Relaxed structures: UCo4B

The amount of S in UCo4B was varied, by putting it in place of one B atom in cells of 36 and 24 atoms. In each cell the atoms and the lattice relaxed.

S substituting for B in UCo4B (P6/mmm), 16.7% S, spin-polarized, relaxed in PBEsol (doubtful):
{"group": "R32", "cell": {"a": 8.341, "c": 20.762}, "sites": [["B", "6c", 0, 0, 0.3325], ["B", "9d", 0, 0.3314, 0], ["Co", "3b", 0, 0, 0.5], ["Co", "6c", 0, 0, 0.1684], ["Co", "9e", 0, 0.3239, 0.5], ["Co", "18f", 0.0003, 0.171, 0.9252], ["Co", "18f", 0.0017, 0.1684, 0.2625], ["Co", "18f", 0.0023, 0.1675, 0.5966], ["S", "3a", 0, 0, 0], ["U", "9d", 0, 0.6562, 0], ["U", "9e", 0, 0.6634, 0.5]]}

S substituting for B in UCo4B (P6/mmm), 25% S, spin-polarized, relaxed in PBEsol (doubtful):
{"group": "P-6m2", "cell": {"a": 4.825, "c": 13.898}, "sites": [["B", "1b", 0, 0, 0.5], ["B", "1c", "1/3", "2/3", 0], ["B", "1d", "1/3", "2/3", 0.5], ["Co", "2g", 0, 0, 0.2542], ["Co", "2h", "1/3", "2/3", 0.2544], ["Co", "6n", 0.1667, 0.3334, 0.3957], ["Co", "6n", 0.1712, 0.3424, 0.1133], ["S", "1a", 0, 0, 0], ["U", "1e", "2/3", "1/3", 0], ["U", "1f", "2/3", "1/3", 0.5], ["U", "2i", "2/3", "1/3", 0.2565]]}
